Magnetic moments of LuMn4Si2 (P42/mnm)

The starting structure is that of LuNi4P2 (P42/mnm), with Ni replaced by Mn, and P replaced by Si.

Method
VASP relaxed the atoms and the lattice in PBE, with PBE PAW potentials (Si, Mn_pv, Lu_3), a 520 eV cutoff, Gaussian smearing of 0.1 eV and 4×4×7 k-points along the computed cell's own vectors. The spins are collinear and spin–orbit coupling is left out, so no moment has an orbital part. An atom's moment is the part within a sphere round it, so the atoms' moments needn't add up to the cell's. In a test, a search of spin orders like the one below ended with antiparallel spins for three in four known antiferromagnets, and with parallel ones for seven in eight ferromagnets.

Computing times, on virtual CPUs of a shared server
Method | k-points | Work | Runs | Total CPU time
PBE (VASP) | 4×4×7 | 1 cell of 14 atoms, relaxed | 6 | 8.7 h
A total includes any relaxation, mostly from another method's geometry, and further runs for band edges, spin states, other properties or references, whose cells and meshes can differ.

A machine-learned potential finds that the relaxed structure, once disturbed, distorts and gains about 23 meV per atom or more. The PBE formation energy is against the pure elements, each relaxed by the same method, and has no fitted corrections. In a test on known compounds, such values lay typically 0.05 eV per atom from measured enthalpies, and over 0.18 in one case of ten. It doesn't show whether the crystal is stable against other compounds.

Results
Net spin moment of the 14-atom cell: PBE gives 0.00 μB
Formation energy: PBE gives −0.422 eV/atom
Volume: PBE gives 13.19 Å³ per atom

In PBE the state given has no atom with a moment of 0.1 μB or more, and no gap or one of under 0.1 eV. Its spins started with sizes of 4 μB on Mn. The crystal was first relaxed from a start with parallel spins, and two other patterns of signs were then tried at that geometry. The first state is the one given. The nearest other had antiparallel spins that cancel, and lay within 1 meV per atom of Mn of it, above or below. So small a difference leaves the true order open. The relaxation kept the symmetry of the atoms and their starting spins. Any distortions of under 0.02 Å were then averaged out.

Structure
The crystal is tetragonal (P42/mnm). Its 14-atom cell in fractional coordinates:
a, b, c = 6.875, 6.875, 3.906 Å; α, β, γ = 90°, 90°, 90°
Si 0.7124 0.7124 0.5
Si 0.2876 0.2876 0.5
Si 0.7876 0.2124 0
Si 0.2124 0.7876 0
Mn 0.1421 0.5953 0.5
Mn 0.8579 0.4047 0.5
Mn 0.3579 0.0953 0
Mn 0.6421 0.9047 0
Mn 0.5953 0.1421 0.5
Mn 0.4047 0.8579 0.5
Mn 0.0953 0.3579 0
Mn 0.9047 0.6421 0
Lu 0.5 0.5 0
Lu 0 0 0.5

Spin moments in μB, in the same order of atoms:
PBE: 0.00 0.00 0.00 0.00 0.00 0.00 0.00 0.00 0.00 0.00 0.00 0.00 0.00 0.00